Relaxed structures: SrAuAs

Biaxial strain was applied to SrAuAs in the (10-10) plane. Positive strain is tensile. Indices refer to the conventional cell of the ordered crystal (P63/mmc). The atoms and the rest of the lattice relaxed, so that the only stress is the imposed one.

SrAuAs (P63/mmc), relaxed in PBE (VASP):
{"group": "P6_3/mmc", "cell": {"a": 4.525, "c": 8.606}, "sites": [["As", "2c", "1/3", "2/3", 0.25], ["Au", "2d", "1/3", "2/3", 0.75], ["Sr", "2a", 0, 0, 0]]}

SrAuAs (P63/mmc), -3% biaxial strain in the (10-10) plane, relaxed in PBE (VASP):
{"group": "Cmcm", "cell": {"a": 4.389, "b": 7.986, "c": 8.348}, "sites": [["As", "4c", 0, 0.3374, 0.75], ["Au", "4c", 0, 0.3347, 0.25], ["Sr", "4a", 0, 0, 0]]}

SrAuAs (P63/mmc), -1.5% biaxial strain in the (10-10) plane, relaxed in PBE (VASP):
{"group": "Cmcm", "cell": {"a": 4.457, "b": 7.909, "c": 8.477}, "sites": [["As", "4c", 0, 0.3354, 0.75], ["Au", "4c", 0, 0.3341, 0.25], ["Sr", "4a", 0, 0, 0]]}

SrAuAs (P63/mmc), +1.5% biaxial strain in the (10-10) plane, relaxed in PBE (VASP):
{"group": "Cmcm", "cell": {"a": 4.592, "b": 7.769, "c": 8.735}, "sites": [["As", "4c", 0, 0.3314, 0.75], ["Au", "4c", 0, 0.3325, 0.25], ["Sr", "4a", 0, 0, 0]]}

SrAuAs (P63/mmc), +3% biaxial strain in the (10-10) plane, relaxed in PBE (VASP):
{"group": "Cmcm", "cell": {"a": 4.66, "b": 7.704, "c": 8.864}, "sites": [["As", "4c", 0, 0.3295, 0.75], ["Au", "4c", 0, 0.3316, 0.25], ["Sr", "4a", 0, 0, 0]]}

SrAuAs (P63/mmc), +3% biaxial strain in the (10-10) plane, other dimensions held, relaxed in PBE (VASP):
{"group": "Cmcm", "cell": {"a": 4.66, "b": 7.837, "c": 8.864}, "sites": [["As", "4c", 0, 0.3308, 0.75], ["Au", "4c", 0, 0.3325, 0.25], ["Sr", "4a", 0, 0, 0]]}
